Relaxed structures: TaPtS4

Hydrostatic pressure was applied to TaPtS4. The atoms and the lattice relaxed at each pressure.

TaPtS4 (P2/m), unstable to distortion according to a learned potential, relaxed in rVV10 (our DFT code):
{"group": "P2/m", "cell": {"a": 5.638, "b": 3.567, "c": 6.109, "beta": 90.23}, "sites": [["Pt", "1a", 0, 0, 0], ["S", "2m", 0.2535, 0, 0.6711], ["S", "2n", 0.2429, 0.5, 0.1659], ["Ta", "1f", 0, 0.5, 0.5]]}

TaPtS4 (P2/m), unstable to distortion according to a learned potential, relaxed in HSE06+D3(BJ) (our DFT code):
{"group": "P2/m", "cell": {"a": 5.439, "b": 3.465, "c": 5.915, "beta": 90.41}, "sites": [["Pt", "1a", 0, 0, 0], ["S", "2m", 0.2611, 0, 0.6744], ["S", "2n", 0.2478, 0.5, 0.1632], ["Ta", "1f", 0, 0.5, 0.5]]}

TaPtS4 (P2/m), unstable to distortion according to a learned potential, relaxed in optB88-vdW (CP2K):
{"group": "P2/m", "cell": {"a": 5.643, "b": 3.532, "c": 6.032, "beta": 90.3}, "sites": [["Pt", "1a", 0, 0, 0], ["S", "2m", 0.2529, 0, 0.6702], ["S", "2n", 0.2429, 0.5, 0.1663], ["Ta", "1f", 0, 0.5, 0.5]]}

TaPtS4 (P2/m), at 0.5 GPa, relaxed in rVV10 (our DFT code):
{"group": "P2/m", "cell": {"a": 5.585, "b": 3.562, "c": 6.099, "beta": 90.28}, "sites": [["Pt", "1a", 0, 0, 0], ["S", "2m", 0.2562, 0, 0.6711], ["S", "2n", 0.2453, 0.5, 0.166], ["Ta", "1f", 0, 0.5, 0.5]]}

TaPtS4 (P2/m), at 0.5 GPa, relaxed in HSE06+D3(BJ) (our DFT code):
{"group": "P2/m", "cell": {"a": 5.399, "b": 3.461, "c": 5.905, "beta": 90.46}, "sites": [["Pt", "1a", 0, 0, 0], ["S", "2m", 0.2633, 0, 0.6744], ["S", "2n", 0.2498, 0.5, 0.1633], ["Ta", "1f", 0, 0.5, 0.5]]}

TaPtS4 (P2/m), at 0.5 GPa, relaxed in optB88-vdW (CP2K):
{"group": "P2/m", "cell": {"a": 5.59, "b": 3.527, "c": 6.023, "beta": 90.31}, "sites": [["Pt", "1a", 0, 0, 0], ["S", "2m", 0.2556, 0, 0.6702], ["S", "2n", 0.2453, 0.5, 0.1664], ["Ta", "1f", 0, 0.5, 0.5]]}

TaPtS4 (P2/m), at 1 GPa, relaxed in rVV10 (our DFT code):
{"group": "P2/m", "cell": {"a": 5.538, "b": 3.556, "c": 6.089, "beta": 90.31}, "sites": [["Pt", "1a", 0, 0, 0], ["S", "2m", 0.2586, 0, 0.6711], ["S", "2n", 0.2474, 0.5, 0.1661], ["Ta", "1f", 0, 0.5, 0.5]]}

TaPtS4 (P2/m), at 1 GPa, relaxed in HSE06+D3(BJ) (our DFT code):
{"group": "P2/m", "cell": {"a": 5.361, "b": 3.456, "c": 5.896, "beta": 90.49}, "sites": [["Pt", "1a", 0, 0, 0], ["S", "2m", 0.2654, 0, 0.6744], ["S", "2n", 0.2516, 0.5, 0.1635], ["Ta", "1f", 0, 0.5, 0.5]]}

TaPtS4 (P2/m), at 1 GPa, relaxed in optB88-vdW (CP2K):
{"group": "P2/m", "cell": {"a": 5.543, "b": 3.522, "c": 6.014, "beta": 90.35}, "sites": [["Pt", "1a", 0, 0, 0], ["S", "2m", 0.258, 0, 0.6702], ["S", "2n", 0.2475, 0.5, 0.1664], ["Ta", "1f", 0, 0.5, 0.5]]}

TaPtS4 (P2/m), at 2 GPa, relaxed in rVV10 (our DFT code):
{"group": "P2/m", "cell": {"a": 5.461, "b": 3.546, "c": 6.07, "beta": 90.39}, "sites": [["Pt", "1a", 0, 0, 0], ["S", "2m", 0.2627, 0, 0.6711], ["S", "2n", 0.251, 0.5, 0.1661], ["Ta", "1f", 0, 0.5, 0.5]]}

TaPtS4 (P2/m), at 2 GPa, relaxed in HSE06+D3(BJ) (our DFT code):
{"group": "P2/m", "cell": {"a": 5.297, "b": 3.448, "c": 5.878, "beta": 90.55}, "sites": [["Pt", "1a", 0, 0, 0], ["S", "2m", 0.2691, 0, 0.6743], ["S", "2n", 0.2548, 0.5, 0.1637], ["Ta", "1f", 0, 0.5, 0.5]]}

TaPtS4 (P2/m), at 2 GPa, relaxed in optB88-vdW (CP2K):
{"group": "P2/m", "cell": {"a": 5.465, "b": 3.512, "c": 5.995, "beta": 90.42}, "sites": [["Pt", "1a", 0, 0, 0], ["S", "2m", 0.2621, 0, 0.6702], ["S", "2n", 0.2511, 0.5, 0.1666], ["Ta", "1f", 0, 0.5, 0.5]]}
